Relaxed structures: In4TeSe2S

One point defect at a time was put into In4TeSe2S: In-on-Te antisite (site 1 of 2); O interstitial. The perfect cell has 32 atoms. Its lattice was held, and the atoms relaxed.

In4TeSe2S (Pm), relaxed in r2SCAN+D3(BJ):
{"group": "Pm", "cell": {"a": 7.018, "b": 4.066, "c": 17.108, "beta": 90.85}, "sites": [["In", "1a", 0.0094, 0, 0.5827], ["In", "1a", 0.6657, 0, 0.9177], ["In", "1a", 0.6722, 0, 0.0813], ["In", "1a", 0.9945, 0, 0.4206], ["In", "1b", 0.158, 0.5, 0.918], ["In", "1b", 0.163, 0.5, 0.0811], ["In", "1b", 0.5021, 0.5, 0.5806], ["In", "1b", 0.5034, 0.5, 0.4181], ["S", "1b", 0.8262, 0.5, 0.8554], ["S", "1b", 0.8355, 0.5, 0.1442], ["Se", "1a", 0.3251, 0, 0.8459], ["Se", "1a", 0.3375, 0, 0.1526], ["Se", "1a", 0.6644, 0, 0.3456], ["Se", "1b", 0.1757, 0.5, 0.6547], ["Te", "1a", 0.6738, 0, 0.6695], ["Te", "1b", 0.1601, 0.5, 0.332]]}

In4TeSe2S (Pm), relaxed in rVV10:
{"group": "Pm", "cell": {"a": 7.186, "b": 4.163, "c": 16.884, "beta": 90.94}, "sites": [["In", "1a", 0.01, 0, 0.5856], ["In", "1a", 0.6662, 0, 0.916], ["In", "1a", 0.6733, 0, 0.0848], ["In", "1a", 0.9931, 0, 0.4184], ["In", "1b", 0.1574, 0.5, 0.9148], ["In", "1b", 0.163, 0.5, 0.083], ["In", "1b", 0.5022, 0.5, 0.5826], ["In", "1b", 0.5031, 0.5, 0.4149], ["S", "1b", 0.8256, 0.5, 0.8518], ["S", "1b", 0.8368, 0.5, 0.1486], ["Se", "1a", 0.3254, 0, 0.8413], ["Se", "1a", 0.3376, 0, 0.1569], ["Se", "1a", 0.6641, 0, 0.3404], ["Se", "1b", 0.1766, 0.5, 0.6594], ["Te", "1a", 0.6739, 0, 0.6736], ["Te", "1b", 0.1585, 0.5, 0.328]]}

In4TeSe2S (Pm), relaxed in r2SCAN+D3(BJ)-ATM:
{"group": "Pm", "cell": {"a": 7.025, "b": 4.07, "c": 17.186, "beta": 90.88}, "sites": [["In", "1a", 0.0093, 0, 0.5823], ["In", "1a", 0.6656, 0, 0.918], ["In", "1a", 0.6723, 0, 0.0809], ["In", "1a", 0.9944, 0, 0.4208], ["In", "1b", 0.158, 0.5, 0.9182], ["In", "1b", 0.1633, 0.5, 0.0808], ["In", "1b", 0.5021, 0.5, 0.5804], ["In", "1b", 0.5032, 0.5, 0.4185], ["S", "1b", 0.8261, 0.5, 0.8561], ["S", "1b", 0.8358, 0.5, 0.1435], ["Se", "1a", 0.3251, 0, 0.8466], ["Se", "1a", 0.3376, 0, 0.1519], ["Se", "1a", 0.6641, 0, 0.3465], ["Se", "1b", 0.1757, 0.5, 0.654], ["Te", "1a", 0.674, 0, 0.6689], ["Te", "1b", 0.16, 0.5, 0.3327]]}

In4TeSe2S (Pm), relaxed in HSE06+D3(BJ):
{"group": "Pm", "cell": {"a": 6.946, "b": 4.025, "c": 16.552, "beta": 90.75}, "sites": [["In", "1a", 0.0092, 0, 0.5851], ["In", "1a", 0.6669, 0, 0.9159], ["In", "1a", 0.6728, 0, 0.0835], ["In", "1a", 0.9937, 0, 0.4192], ["In", "1b", 0.1585, 0.5, 0.9162], ["In", "1b", 0.1625, 0.5, 0.0833], ["In", "1b", 0.501, 0.5, 0.5817], ["In", "1b", 0.504, 0.5, 0.4152], ["S", "1b", 0.8273, 0.5, 0.8513], ["S", "1b", 0.8349, 0.5, 0.1488], ["Se", "1a", 0.3262, 0, 0.842], ["Se", "1a", 0.3375, 0, 0.1568], ["Se", "1a", 0.6655, 0, 0.3403], ["Se", "1b", 0.1753, 0.5, 0.6594], ["Te", "1a", 0.672, 0, 0.6733], ["Te", "1b", 0.1594, 0.5, 0.3281]]}

A neutral In-on-Te antisite (site 1 of 2) in In4TeSe2S (Pm), 32-atom cell, relaxed in r2SCAN+D3(BJ):
32
Lattice="-7.0177 -4.0657 0.0514 7.0177 -4.0657 -0.0514 -0.1293 4.0657 17.1072" pbc="T T T"
In -0.985 -6.098 1.447
In -4.54 -4.059 1.417
In 2.478 -4.072 1.365
In -0.982 -2.033 1.384
S 1.349 -6.098 2.446
S 1.345 -2.033 2.412
Se -2.17 -4.051 2.643
Se 4.848 -4.081 2.592
Te 2.282 -4.047 5.568
Te 2.282 -0.019 5.568
Se 5.807 -2.033 5.911
Se -1.086 -2.033 6.072
In -3.472 -2.033 7.058
In 3.471 -2.033 7.101
In 0.026 -4.165 7.297
In 0.026 0.099 7.297
In -5.051 -2.033 9.384
In 3.453 -2.033 9.887
In -0.222 -3.606 10.132
In -0.222 -0.46 10.132
Se 2.295 -4.083 11.155
Se 2.295 0.018 11.155
Te -1.145 2.033 11.353
In -2.519 -2.033 11.894
Se 4.686 0.024 14.444
Se -2.332 -0.024 14.495
S 1.151 -2.033 14.581
S 1.191 2.033 14.588
In -4.715 0.009 15.721
In 2.303 -0.009 15.669
In -1.107 2.033 15.69
In -1.114 -2.033 15.77

A neutral In-on-Te antisite (site 1 of 2) in In4TeSe2S (Pm), 32-atom cell, relaxed in rVV10:
32
Lattice="-7.1854 -4.1627 0.0558 7.1854 -4.1627 -0.0558 -0.1447 4.1627 16.8837" pbc="T T T"
In -4.636 -4.153 1.429
In 2.549 -4.172 1.374
In -0.987 -2.081 1.437
In -0.99 -6.244 1.513
S 1.402 -2.081 2.441
S 1.406 -6.244 2.483
Se 4.969 -4.181 2.647
Se -2.216 -4.144 2.702
Te 2.319 -4.135 5.425
Te 2.319 -0.028 5.425
Se 5.928 -2.081 5.723
Se -1.14 -2.081 5.879
In -3.572 -2.081 6.906
In 3.558 -2.081 6.969
In -0.011 -4.255 7.148
In -0.011 0.093 7.148
In -5.208 -2.081 9.289
In 3.524 -2.081 9.808
In -0.256 -3.693 10.047
In -0.256 -0.47 10.047
Se 2.313 -4.158 11.093
Se 2.313 -0.005 11.093
Te -1.181 2.081 11.287
In -2.622 -2.081 11.76
Se 4.816 0.028 14.199
S 1.174 -2.081 14.312
Se -2.369 -0.028 14.255
S 1.225 2.081 14.318
In 2.355 -0.011 15.402
In -4.83 0.011 15.458
In -1.108 2.081 15.465
In -1.119 -2.081 15.563

A neutral In-on-Te antisite (site 1 of 2) in In4TeSe2S (Pm), 32-atom cell, relaxed in r2SCAN+D3(BJ)-ATM:
32
Lattice="-7.0247 -4.0698 0.0533 7.0247 -4.0698 -0.0533 -0.1337 4.0698 17.186" pbc="T T T"
In -0.988 -6.105 1.448
In -4.547 -4.064 1.421
In 2.477 -4.076 1.368
In -0.986 -2.035 1.388
S 1.348 -6.105 2.447
S 1.343 -2.035 2.414
Se -2.175 -4.056 2.645
Se 4.85 -4.084 2.592
Te 2.281 -4.049 5.6
Te 2.281 -0.021 5.6
Se 5.813 -2.035 5.947
Se -1.089 -2.035 6.113
In -3.479 -2.035 7.085
In 3.474 -2.035 7.135
In 0.027 -4.17 7.334
In 0.027 0.101 7.334
In -5.048 -2.035 9.421
In 3.459 -2.035 9.923
In -0.219 -3.612 10.172
In -0.219 -0.458 10.172
Se 2.302 -4.089 11.19
Se 2.302 0.019 11.19
Te -1.147 2.035 11.396
In -2.521 -2.035 11.954
Se 4.682 0.023 14.522
Se -2.342 -0.023 14.575
S 1.146 -2.035 14.664
S 1.184 2.035 14.67
In 2.298 -0.008 15.749
In -1.123 -2.035 15.847
In -4.726 0.008 15.802
In -1.117 2.035 15.77

A neutral In-on-Te antisite (site 1 of 2) in In4TeSe2S (Pm), 32-atom cell, relaxed in HSE06+D3(BJ):
32
Lattice="-6.9455 -4.0249 0.0435 6.9455 -4.0249 -0.0435 -0.113 4.0249 16.5515" pbc="T T T"
In -4.49 -4.017 1.408
In 2.455 -4.033 1.365
In -0.959 -2.012 1.399
In -0.969 -6.037 1.456
S 1.341 -6.037 2.45
S 1.343 -2.012 2.42
Se -2.146 -4.009 2.642
Se 4.799 -4.041 2.598
Te 2.307 -4.027 5.333
Te -4.638 -4.023 5.377
Se 5.763 -2.012 5.62
Se -1.043 -2.012 5.767
In 3.459 -2.012 6.847
In -3.371 -2.012 6.851
In 0.045 -4.129 6.99
In 0.045 0.104 6.99
In -5.031 -2.012 9.098
In 3.391 -2.012 9.603
In -0.252 -3.569 9.778
In -0.252 -0.456 9.778
Se 2.217 -4.027 10.86
Se 2.217 0.002 10.86
Te -1.142 2.012 11.027
In -2.53 -2.012 11.524
Se 4.667 0.014 13.941
S 1.157 -2.012 14.037
Se -2.279 -0.014 13.985
S 1.208 2.012 14.051
In 2.294 -0.014 15.136
In -1.075 -2.012 15.248
In -4.652 0.014 15.179
In -1.055 2.012 15.179

A neutral O interstitial in In4TeSe2S (Pm), 32-atom cell, relaxed in r2SCAN+D3(BJ):
33
Lattice="-7.0177 -4.0657 0.0514 7.0177 -4.0657 -0.0514 -0.1293 4.0657 17.1072" pbc="T T T"
In -1.106 -6.098 1.407
In -4.646 -4.07 1.443
In 2.372 -4.061 1.392
In -1.093 -2.033 1.439
S 1.221 -6.098 2.428
S 1.236 -2.033 2.475
Se 4.745 -4.06 2.621
Se -2.272 -4.071 2.673
Te 2.2 -4.197 5.518
Te -4.817 -3.935 5.57
Se -1.258 -2.033 6.034
Se 5.788 -2.033 5.981
In 3.342 -2.033 6.773
In -0.029 -4.044 7.216
In -0.029 -0.022 7.216
In -3.597 -2.033 7.265
O 2.579 -2.035 8.621
In 0.094 -4.046 9.964
In 0.093 -0.019 9.964
In -3.597 -2.032 10.076
In 3.326 -2.033 10.475
Te -1.151 -2.033 11.451
Se -4.764 -0.134 11.511
Se 2.254 0.134 11.459
Te -1.123 2.033 11.469
Se -2.44 0.008 14.525
Se 4.578 -0.007 14.474
S 1.08 -2.033 14.652
S 1.067 2.033 14.664
In -1.235 -2.033 15.73
In 2.22 0.004 15.709
In -4.797 -0.004 15.761
In -1.234 2.033 15.76

A neutral O interstitial in In4TeSe2S (Pm), 32-atom cell, relaxed in rVV10:
33
Lattice="-7.1854 -4.1627 0.0558 7.1854 -4.1627 -0.0558 -0.1447 4.1627 16.8837" pbc="T T T"
In -1.129 -6.245 1.444
In 2.432 -4.156 1.402
In -4.754 -4.171 1.458
In -1.111 -2.082 1.489
S 1.255 -6.245 2.441
S 1.275 -2.082 2.509
Se -2.326 -4.171 2.726
Se 4.859 -4.156 2.67
Te 2.251 -4.299 5.381
Te -4.934 -4.026 5.436
Se 5.905 -2.081 5.825
Se -1.304 -2.081 5.854
In 3.406 -2.081 6.647
In -0.051 -4.132 7.064
In -3.677 -2.081 7.146
In -0.051 -0.03 7.065
O 2.572 -2.079 8.509
In 0.095 -4.128 9.859
In 0.095 -0.033 9.859
In -3.679 -2.081 10.005
In 3.401 -2.081 10.372
Te -1.174 -2.081 11.379
Se -4.886 -0.128 11.443
Se 2.3 0.13 11.388
Te -1.153 2.082 11.356
Se 4.687 -0.012 14.216
Se -2.499 0.01 14.272
S 1.094 -2.082 14.396
S 1.075 2.081 14.411
In 2.264 0.004 15.448
In -1.271 -2.082 15.497
In -4.921 -0.005 15.504
In -1.269 2.081 15.538

A neutral O interstitial in In4TeSe2S (Pm), 32-atom cell, relaxed in r2SCAN+D3(BJ)-ATM:
33
Lattice="-7.0247 -4.0698 0.0533 7.0247 -4.0698 -0.0533 -0.1337 4.0698 17.186" pbc="T T T"
In -1.105 -6.104 1.41
In -4.65 -4.074 1.446
In 2.374 -4.065 1.393
In -1.093 -2.035 1.44
S 1.224 -6.105 2.43
S 1.238 -2.035 2.474
Se 4.75 -4.064 2.62
Se -2.274 -4.075 2.673
Te 2.199 -4.201 5.553
Te -4.826 -3.939 5.607
Se 5.792 -2.035 6.02
Se -1.261 -2.035 6.078
In 3.343 -2.035 6.807
In -0.03 -4.049 7.256
In -3.605 -2.035 7.303
In -0.031 -0.021 7.257
O 2.587 -2.038 8.657
In 0.09 -4.052 10.008
In 0.089 -0.018 10.008
In -3.604 -2.034 10.116
In 3.328 -2.036 10.514
Te -1.156 -2.035 11.493
Se 2.255 0.133 11.498
Te -1.128 2.035 11.515
Se -4.77 -0.134 11.553
Se -2.447 0.007 14.603
Se 4.578 -0.007 14.55
S 1.075 -2.035 14.73
S 1.064 2.035 14.741
In -1.241 -2.035 15.809
In -4.807 -0.004 15.839
In 2.218 0.004 15.786
In -1.24 2.035 15.836

A neutral O interstitial in In4TeSe2S (Pm), 32-atom cell, relaxed in HSE06+D3(BJ):
33
Lattice="-6.9455 -4.0249 0.0435 6.9455 -4.0249 -0.0435 -0.113 4.0249 16.5515" pbc="T T T"
In -1.102 -6.037 1.388
In -4.597 -4.032 1.426
In 2.348 -4.018 1.382
In -1.082 -2.012 1.438
S 1.201 -6.038 2.401
S 1.224 -2.012 2.469
Se 4.696 -4.016 2.616
Se -2.25 -4.033 2.659
Te 2.19 -4.16 5.28
Te -4.754 -3.889 5.322
Se -1.245 -2.012 5.742
Se 5.737 -2.012 5.699
In 3.32 -2.013 6.522
In -0.035 -4.002 6.933
In -0.034 -0.022 6.933
In -3.545 -2.012 7.01
O 2.559 -2.016 8.354
In 0.1 -4.001 9.653
In 0.1 -0.023 9.653
In -3.55 -2.012 9.788
In 3.3 -2.014 10.197
Te -1.126 -2.012 11.145
Se -4.72 -0.136 11.209
Se 2.226 0.134 11.164
Te -1.093 2.013 11.151
Se 4.55 -0.011 13.943
Se -2.395 0.012 13.987
S 1.092 -2.012 14.113
S 1.072 2.012 14.133
In -1.204 -2.012 15.182
In -4.729 -0.005 15.213
In 2.216 0.005 15.17
In -1.204 2.013 15.228
